Relaxed structures: RuAl

One point defect at a time was put into RuAl: Al vacancy; Al-on-Ru antisite; C interstitial. The perfect cell has 32 atoms. Its lattice was held, and the atoms relaxed.

A neutral Al vacancy in RuAl (Pm-3m), 32-atom cell, relaxed in PBE (VASP):
{"group": "Fm-3m", "cell": {"a": 12.013}, "sites": [["Al", "4b", 0, 0, 0.5], ["Al", "8c", 0.25, 0.25, 0.25], ["Al", "24d", 0, 0.25, 0.25], ["Al", "24e", 0, 0, 0.2523], ["Ru", "32f", 0.1218, 0.1218, 0.1218], ["Ru", "32f", 0.1256, 0.1256, 0.3744]]}

A neutral C interstitial in RuAl (Pm-3m), 32-atom cell, relaxed in r2SCAN (VASP):
{"group": "I4/mmm", "cell": {"a": 8.435, "c": 11.929}, "sites": [["Al", "4e", 0, 0, 0.161], ["Al", "4e", 0, 0, 0.3804], ["Al", "8g", 0, 0.5, 0.122], ["Al", "16m", 0.2488, 0.2488, 0.3743], ["C", "2a", 0, 0, 0], ["Ru", "8i", 0, 0.239, 0], ["Ru", "8j", 0, 0.254, 0.5], ["Ru", "16n", 0, 0.2565, 0.2525]]}

A neutral C interstitial in RuAl (Pm-3m), 32-atom cell, relaxed in PBE (VASP):
{"group": "I4/mmm", "cell": {"a": 8.494, "c": 12.013}, "sites": [["Al", "4e", 0, 0, 0.1196], ["Al", "4e", 0, 0, 0.3391], ["Al", "8g", 0, 0.5, 0.1217], ["Al", "16m", 0.249, 0.249, 0.1257], ["C", "2b", 0, 0, 0.5], ["Ru", "8i", 0, 0.254, 0], ["Ru", "8j", 0, 0.2387, 0.5], ["Ru", "16n", 0, 0.2568, 0.2473]]}
